Relaxed structures: Nb4CN

In Nb4CN, a fraction x of the Nb atoms was replaced by Ta. Every composition used one cell of 12 atoms with 8 of these sites, and the atoms and the lattice relaxed.

TaNb7C2N2 (Pm), relaxed in PBEsol:
{"group": "Pm", "cell": {"a": 4.876, "b": 3.107, "c": 10.776, "beta": 90.08}, "sites": [["C", "1a", 0.4983, 0, 0.626], ["C", "1b", 0.5003, 0.5, 0.375], ["N", "1a", 0.5015, 0, 0.126], ["N", "1b", 0.5017, 0.5, 0.8728], ["Nb", "1a", 0.2508, 0, 0.4583], ["Nb", "1a", 0.2533, 0, 0.9585], ["Nb", "1a", 0.7502, 0, 0.2905], ["Nb", "1b", 0.2461, 0.5, 0.7099], ["Nb", "1b", 0.2544, 0.5, 0.2066], ["Nb", "1b", 0.7473, 0.5, 0.0413], ["Nb", "1b", 0.7481, 0.5, 0.5425], ["Ta", "1a", 0.7481, 0, 0.7926]]}

Ta5Nb3C2N2 (Pm), relaxed in PBEsol:
{"group": "Pm", "cell": {"a": 4.869, "b": 3.096, "c": 10.738, "beta": 90.07}, "sites": [["C", "1a", 0.4999, 0, 0.6245], ["C", "1b", 0.4994, 0.5, 0.3757], ["N", "1a", 0.5007, 0, 0.1254], ["N", "1b", 0.5022, 0.5, 0.8745], ["Nb", "1a", 0.2484, 0, 0.958], ["Nb", "1a", 0.7534, 0, 0.291], ["Nb", "1b", 0.247, 0.5, 0.7097], ["Ta", "1a", 0.2479, 0, 0.4583], ["Ta", "1a", 0.7475, 0, 0.7923], ["Ta", "1b", 0.2522, 0.5, 0.2074], ["Ta", "1b", 0.7496, 0.5, 0.0415], ["Ta", "1b", 0.7518, 0.5, 0.5418]]}

Ta7NbC2N2 (Pm), relaxed in PBEsol:
{"group": "Pm", "cell": {"a": 4.864, "b": 3.091, "c": 10.724, "beta": 90.15}, "sites": [["C", "1a", 0.4993, 0, 0.6256], ["C", "1b", 0.5002, 0.5, 0.3745], ["N", "1a", 0.5011, 0, 0.1271], ["N", "1b", 0.5014, 0.5, 0.8728], ["Nb", "1a", 0.2497, 0, 0.9582], ["Ta", "1a", 0.2478, 0, 0.4581], ["Ta", "1a", 0.7516, 0, 0.7927], ["Ta", "1a", 0.7543, 0, 0.2912], ["Ta", "1b", 0.2462, 0.5, 0.7094], ["Ta", "1b", 0.2481, 0.5, 0.2071], ["Ta", "1b", 0.7481, 0.5, 0.0414], ["Ta", "1b", 0.752, 0.5, 0.542]]}

Ta4CN (P21/m), relaxed in PBEsol:
{"group": "P2_1/m", "cell": {"a": 4.865, "b": 3.089, "c": 10.706, "beta": 90.09}, "sites": [["C", "2e", 0.499, 0.25, 0.6255], ["N", "2e", 0.4987, 0.75, 0.8747], ["Ta", "2e", 0.2457, 0.75, 0.7094], ["Ta", "2e", 0.247, 0.25, 0.9587], ["Ta", "2e", 0.2481, 0.25, 0.4579], ["Ta", "2e", 0.2492, 0.75, 0.2071]]}
